Relaxed structures: In2Ga2AlAs5

Films of In2Ga2AlAs5 with (010) faces were cut to different thicknesses. Each has the bulk's composition, and bare surfaces. Indices refer to the conventional cell of the ordered crystal (Cm). The in-plane lattice was held at the bulk's, and all atoms relaxed.

In2Ga2AlAs5 (Cm), relaxed in PBEsol (GPAW):
{"group": "Cm", "cell": {"a": 21.493, "b": 4.128, "c": 5.83, "beta": 105.68}, "sites": [["Al", "2a", 0.3053, 0.5, 0.8051], ["As", "2a", 0.0945, 0, 0.8654], ["As", "2a", 0.2059, 0.5, 0.4777], ["As", "2a", 0.306, 0, 0.0416], ["As", "2a", 0.3996, 0.5, 0.638], ["As", "2a", 0.4942, 0, 0.231], ["Ga", "2a", 0.4001, 0, 0.397], ["Ga", "2a", 0.4943, 0.5, 0.9926], ["In", "2a", 0.0969, 0.5, 0.5974], ["In", "2a", 0.2032, 0, 0.2041]]}

The (010) surface of In2Ga2AlAs5 (Cm), 4.1 Å film, relaxed in PBEsol (GPAW):
20
Lattice="20.6924 0.0012 0 -0.006 5.8305 0 0 0 15.061" pbc="T T F"
As 4.277 4.025 6.213
As 12.271 4.03 6.201
As 16.625 4.225 6.173
As 20.617 4.228 6.167
As 8.27 4.221 6.427
Ga 18.622 3.191 7.131
In 2.037 3.114 7.233
In 14.507 3.122 7.239
Ga 10.28 3.139 7.318
Al 6.266 3.152 7.337
Al 16.615 0.237 7.724
Ga 20.629 0.225 7.743
In 4.164 0.206 7.822
In 12.386 0.199 7.828
Ga 8.279 0.275 7.93
As 18.619 1.307 8.634
As 14.626 1.11 8.848
As 1.928 1.114 8.86
As 6.282 1.309 8.888
As 10.274 1.312 8.894

The (010) surface of In2Ga2AlAs5 (Cm), 6.2 Å film, relaxed in PBEsol (GPAW):
30
Lattice="20.6924 0.0012 0 -0.006 5.8305 0 0 0 17.1219" pbc="T T F"
As 4.284 4.322 6.149
As 12.26 4.319 6.15
As 8.27 4.456 6.336
As 16.659 4.463 6.315
As 20.587 4.47 6.3
In 2.071 3.102 6.819
In 14.476 3.111 6.835
Al 6.276 3.167 6.931
Ga 10.261 3.152 6.918
Ga 18.627 3.167 6.951
As 1.996 1.123 8.561
As 14.567 1.119 8.561
As 6.298 1.327 8.561
As 10.247 1.313 8.561
As 18.618 1.28 8.561
In 4.214 5.501 8.561
In 12.333 5.505 8.561
Ga 8.263 5.599 8.561
Al 16.633 5.557 8.561
Ga 20.6 5.558 8.561
Al 6.276 3.167 10.191
Ga 10.261 3.152 10.204
Ga 18.627 3.167 10.171
In 2.071 3.102 10.303
In 14.476 3.111 10.287
As 8.27 4.456 10.786
As 16.659 4.463 10.806
As 20.587 4.47 10.822
As 4.284 4.322 10.973
As 12.26 4.319 10.972

The (010) surface of In2Ga2AlAs5 (Cm), 8.2 Å film, relaxed in PBEsol (GPAW):
40
Lattice="20.6924 0.0012 0 -0.006 5.8305 0 0 0 19.1829" pbc="T T F"
As 4.311 4.293 6.133
As 12.233 4.29 6.123
As 16.663 4.463 6.24
As 20.583 4.474 6.239
As 8.267 4.463 6.397
In 2.071 3.189 6.923
In 14.476 3.194 6.925
Ga 18.626 3.229 7.005
Al 6.278 3.221 7.094
Ga 10.257 3.202 7.066
In 4.201 5.635 8.409
In 12.342 5.639 8.398
Al 16.633 5.674 8.383
Ga 20.599 5.689 8.395
Ga 8.271 5.711 8.532
As 1.981 1.203 8.589
As 14.583 1.195 8.576
As 18.613 1.358 8.578
As 6.302 1.39 8.703
As 10.251 1.382 8.695
As 16.645 4.306 10.48
As 20.594 4.298 10.488
As 4.233 4.11 10.607
As 12.324 4.119 10.593
As 8.264 4.272 10.605
Ga 18.62 2.797 10.651
In 1.999 2.723 10.785
In 14.55 2.721 10.774
Al 6.29 2.758 10.8
Ga 10.256 2.773 10.788
Al 16.627 0.306 12.089
Ga 20.607 0.288 12.117
Ga 8.282 0.313 12.178
In 4.133 0.278 12.257
In 12.42 0.274 12.26
As 18.617 1.548 12.786
As 6.32 1.547 12.943
As 10.24 1.558 12.944
As 1.89 1.374 13.06
As 14.66 1.379 13.05
